Crystal record: SrCa3Zr4N8 (C2/m)

This crystal was derived from CaZrN2 (R-3m) by rearranging the Ca and Zr atoms into a pattern of space group C2/m, then replacing 25% of the Ca by Sr in an ordered pattern.

The geometry is from r2SCAN (our DFT code, 500 eV cutoff) under symmetry constraints. Values from PBEsol (our DFT code) and the machine-learned potential MACE-MPA-0 follow a separate relaxation.

Computing times, on virtual CPUs of a shared AMD EPYC server
Method | k-points | One run
r2SCAN (our DFT code) | 6×6×6 | 2.7 min on 1 CPU
PBEsol (our DFT code) | 6×6×6 | 2.1 min on 1 CPU
r2SCAN-L (VASP) | 6×6×6 | not given
r2SCAN (our DFT code, second run) | 6×6×6 | 66 s on 1 CPU
HSE06 (our DFT code) | 6×6×6 | 91 s on 8 CPUs
HSE03+SOC (our DFT code) | 6×6×6 | 5.7 min on 16 CPUs
MACE-MPA-0 | n/a | under 1 s on 1 CPU
One run is the wall time to compute the 16-atom cell from scratch, at fixed geometry with those k-points, plus any analysis of its bands, orbitals and charges, which differs between methods.

A machine-learned potential finds that this structure, once disturbed, distorts and gains at least 45 meV per atom.

{"space_group": "C2/m (No. 12)", "abc_angstrom": [11.65, 6.686, 6.775], "angles": [90, 124.99, 90], "sites": [["N", "4i", 0.2542, 0, 0.2912], ["N", "4i", 0.2498, 0, 0.7358], ["N", "8j", 0.0115, 0.2543, 0.2661], ["Sr", "2a", 0, 0, 0], ["Zr", "2b", 0, 0.5, 0], ["Zr", "4f", 0.25, 0.25, 0.5], ["Ca", "4e", 0.25, 0.25, 0], ["Ca", "2d", 0, 0.5, 0.5], ["Zr", "2c", 0, 0, 0.5]]}

Property | Method and value
Formation energy (eV/atom) | r2SCAN gives −1.517, PBEsol gives −1.430, MACE-MPA-0 gives −1.325
Volume per atom (Å³) | r2SCAN gives 13.51, PBEsol gives 13.19, MACE-MPA-0 gives 13.68
Bulk modulus (GPa) | PBEsol gives 174, MACE-MPA-0 gives 155
Shear modulus (GPa) | PBEsol gives 123, MACE-MPA-0 gives 106

It has no band gap in r2SCAN.

At 0 K, MACE-MPA-0 finds it unstable, with imaginary vibration at the zone centre (down to 262i cm⁻¹).